Orthorhombic La3Ga3Ge from first principles

The starting structure is a calculated one from the Alexandria database (agm005963037).

Method
r2SCAN: meta-GGA DFT (our DFT code), gave the structure
HSE06: hybrid DFT (our DFT code), at the r2SCAN geometry
PBEsol: plane-wave DFT (our DFT code), relaxed for itself
SevenNet-0: machine-learned potential, relaxed for itself

Computing times, on virtual CPUs of a shared AMD EPYC server
Method | k-points | One run
r2SCAN (our DFT code) | 9×9×9 | 90 s on 2 CPUs
PBEsol (our DFT code) | 9×9×9 | 2.2 min on 1 CPU
r2SCAN (our DFT code, second run) | 9×9×9 | 96 s on 1 CPU
v2-sregTM (VASP) | 9×9×9 | not given
HSE06 (our DFT code) | 9×9×9 | 67 s on 16 CPUs
SevenNet-0 | n/a | under 1 s on 1 CPU
One run is the wall time to compute the 7-atom cell from scratch, at fixed geometry with those k-points, plus any analysis of its bands, orbitals and charges, which differs between methods.

HSE06 tends to make a metal's bands too wide and its moments too large, so a GGA is often nearer to measurement. The density of states is a broadened average over interpolated bands, and can be 20% or more from the value at the Fermi level itself.

Structure
Orthorhombic, Imm2 (No. 44), with a = 4.220 Å, b = 4.534 Å, c = 19.084 Å
Ga 2a (0, 0, 0.5423), 2a (0, 0, 0.8227), 2b (0, 1/2, 0.2505)
Ge 2b (0, 1/2, 0.1192)
La 2a (0, 0, 0.0005), 2a (0, 0, 0.3675), 2b (1/2, 0, 0.1824)

Properties
Property | Method and value
Formation energy (eV/atom) | r2SCAN gives −0.800, PBEsol gives −0.712, SevenNet-0 gives −0.705
Volume per atom (Å³) | r2SCAN gives 26.08, PBEsol gives 24.99, SevenNet-0 gives 26.42
Bulk modulus (GPa) | PBEsol gives 62, SevenNet-0 gives 57
Density of states at E_F (states/eV per atom) | r2SCAN gives 0.64, HSE06 gives 0.52, PBEsol gives 0.75
Shear modulus (GPa) | PBEsol gives 34, SevenNet-0 gives 17
Debye temperature from elasticity (K) | PBEsol gives 255, SevenNet-0 gives 184
Highest phonon at Γ (cm⁻¹) | PBEsol gives 238, SevenNet-0 gives 201

It has no band gap in r2SCAN, and the states at the Fermi level are mainly La d. It has none in HSE06 either.

Stability
At 0 K, PBEsol finds no imaginary vibration at the zone centre.